Ag2HCl (R-3m)

Ag2HCl was derived from Li2HCl (R-3m; itself made from LiCl by substitution) by replacing Li by Ag.

Structure relaxed by PBEsol in the program VASP. Also run on that structure: the hybrid HSE06@PBE (GPAW). Relaxed separately: the machine-learned potential SevenNet-l3i5 and r2SCAN (our DFT code).

Computing times, on virtual CPUs of a shared Intel Xeon (Granite Rapids) server
Method | k-points | One run
PBEsol (VASP) | 10×10×10 | not given
r2SCAN (our DFT code) | 10×10×10 | 47 s on 1 CPU
HSE06@PBE (GPAW) | 5×5×5 | not given
SevenNet-l3i5 | n/a | under 1 s on 1 CPU
One run is the wall time to compute the 4-atom cell from scratch, at fixed geometry with those k-points, plus any analysis of its bands, orbitals and charges, which differs between methods.

A machine-learned potential finds that this structure, once disturbed, distorts and gains at least 80 meV per atom.

Band gap (eV): PBEsol gives 0.18, HSE06@PBE gives 1.10, r2SCAN gives 0.71
Formation energy (eV/atom): PBEsol gives −0.063, SevenNet-l3i5 gives 0.021, r2SCAN gives −0.135
Volume per atom (Å³): PBEsol gives 14.56, SevenNet-l3i5 gives 16.04, r2SCAN gives 15.37
Harmonic-mean electron mass (m_e): r2SCAN gives 0.155
Harmonic-mean hole mass (m_e): r2SCAN gives 0.17

The PBEsol gap is so narrow that the bands may be crossed or inverted.

At 0 K, SevenNet-l3i5 finds it unstable against strain.

The crystal is trigonal (R-3m). Its primitive cell in JSON:
{"lattice_angstrom": [[-2.9095, 0.0, -1.6798], [0.0, 0.0, -3.3597], [-0.9698, -5.9579, 1.6798]], "species": ["H", "Ag", "Ag", "Cl"], "fractional": [[0.0, 0.0, 0.0], [0.2772, 0.4455, 0.1683], [0.7228, 0.5545, 0.8317], [0.5, 0.0, 0.5]]}

Ag has 3 Cl at 2.77 and 3 H at 2.18 Å.